Ga5Al3As2Sb6 (Pm)

The starting structure is that of GaSb (P6_3mc), with 3/8 of the Ga replaced by Al and 1/4 of the Sb replaced by As in one ordered arrangement.

How was it computed?
PBEsol: plane-wave DFT (VASP), gave the structure
HSE06: hybrid DFT (VASP), at the PBEsol geometry
PET-OMat-S+D3(BJ): machine-learned potential, relaxed for itself

Computing times, on virtual CPUs of a shared server
Method | k-points | One run
PBEsol (VASP) | 4×6×2 | 2.7 min on 6 CPUs
HSE06 (VASP) | 2×3×1 | 3.9 min on 8 CPUs
PET-OMat-S+D3(BJ) | n/a | under 1 s on 1 CPU
One run is the wall time to compute the 16-atom cell from scratch, at fixed geometry with those k-points, plus any analysis of its bands, orbitals and charges, which differs between methods.

Where are the atoms?
Monoclinic, Pm (No. 6), with a = 7.343 Å, b = 4.253 Å, c = 13.979 Å, β = 90.0°
Al 1b (0.849, 1/2, 0.7433), 1b (0.164, 1/2, 0.9868), 1a (0.334, 0, 0.2493)
Ga 1b (0.834, 1/2, 0.2505), 1b (0.154, 1/2, 0.5049), 1a (0.321, 0, 0.7554), 1a (0.667, 0, 0.9970), 1a (0.679, 0, 0.5095)
As 1b (0.836, 1/2, 0.5647), 1b (0.165, 1/2, 0.8092)
Sb 1b (0.833, 1/2, 0.0619), 1b (0.166, 1/2, 0.3161), 1a (0.331, 0, 0.5669), 1a (0.669, 0, 0.8086), 1a (0.330, 0, 0.0578), 1a (0.670, 0, 0.3184)

What is known of its stability?
At 0 K, PET-OMat-S+D3(BJ) finds no imaginary vibration in a supercell of 32 atoms.

What does the calculation predict?
Band gap (eV): PBEsol gives 0.00, HSE06 gives 0.60
Formation energy (eV/atom): PBEsol gives −0.143, PET-OMat-S+D3(BJ) gives −0.117
Volume per atom (Å³): PBEsol gives 27.28, PET-OMat-S+D3(BJ) gives 27.39
Bulk modulus (GPa): PET-OMat-S+D3(BJ) gives 54

It has no band gap in PBEsol.